Magnetic moments of Lu9W4Mn (P63/mmc)

The starting structure is that of Hf9W4Ni (P63/mmc), with Ni replaced by Mn, and Hf replaced by Lu.

Method
VASP relaxed the atoms and the lattice in PBE, with PBE PAW potentials (Mn_pv, Lu_3, W_sv), a 520 eV cutoff, Gaussian smearing of 0.1 eV and 3×3×3 k-points along the computed cell's own vectors. The spins are collinear and spin–orbit coupling is left out, so no moment has an orbital part. An atom's moment is the part within a sphere round it, so the atoms' moments needn't add up to the cell's. In a test, such moments on V to Ni lay typically 0.2 to 0.4 μB from measured ordered moments. In a test, a search of spin orders like the one below ended with antiparallel spins for three in four known antiferromagnets, and with parallel ones for seven in eight ferromagnets.

Computing times, on virtual CPUs of a shared server
Method | k-points | Work | Runs | Total CPU time
PBE (VASP) | 3×3×3 | 1 cell of 28 atoms, relaxed | 7 | 9.8 h
A total includes any relaxation, mostly from another method's geometry, and further runs for band edges, spin states, other properties or references, whose cells and meshes can differ.

The PBE formation energy is against the pure elements, each relaxed by the same method, and has no fitted corrections. In a test on known compounds, such values lay typically 0.05 eV per atom from measured enthalpies, and over 0.18 in one case of ten.

Structure
The crystal is hexagonal (P63/mmc). Its 28-atom cell in extended XYZ format, in Å:
28
Lattice="9.2842 0 0 -4.6421 8.0403 0 0 0 8.7381" pbc="T T T"
Mn 0 5.36 2.185
Mn 4.642 2.68 6.554
Lu -1.922 6.47 3.875
Lu 0 3.141 3.875
Lu 1.922 6.47 3.875
Lu 6.564 1.571 4.863
Lu 4.642 4.899 4.863
Lu 2.72 1.571 4.863
Lu 6.564 1.571 8.244
Lu 4.642 4.899 8.244
Lu 2.72 1.571 8.244
Lu -1.922 6.47 0.494
Lu 0 3.141 0.494
Lu 1.922 6.47 0.494
Lu 2.879 3.698 2.185
Lu 4.642 0.644 2.185
Lu 6.406 3.698 2.185
Lu 1.764 4.342 6.554
Lu 0 7.397 6.554
Lu -1.764 4.342 6.554
W 7.84 0.834 2.185
W 4.642 6.373 2.185
W 1.444 0.834 2.185
W -3.198 7.207 6.554
W 0 1.668 6.554
W 3.198 7.207 6.554
W 0 0 4.369
W 0 0 0

Spin moments in μB, in the same order of atoms:
PBE: 2.62 −2.62 −0.09 −0.09 −0.09 0.09 0.09 0.09 0.09 0.09 0.09 −0.09 −0.09 −0.09 −0.08 −0.08 −0.08 0.08 0.08 0.08 0.03 0.03 0.03 −0.04 −0.04 −0.04 0.00 0.00

Results
Property | Method and value
Net spin moment of the 28-atom cell | PBE gives 0.00 μB
Formation energy | PBE gives 0.195 eV/atom
Volume | PBE gives 23.30 Å³ per atom

In PBE the state given has antiparallel spins that cancel, and no gap or one of under 0.1 eV. Its spins started with sizes of 4 μB on Mn. The crystal was first relaxed from a start with parallel spins, and one other pattern of signs was then tried at that geometry. That lay 39 meV per atom of Mn below the first state, so it was relaxed in its turn and is the one given. The first had parallel spins, with a net moment of 5.00 μB for this cell. An order that wasn't tried may lie lower. The relaxation kept the symmetry of the atoms and their starting spins. Any distortions of under 0.02 Å were then averaged out.

As the formation energy is positive, the crystal is unstable against its elements in this method.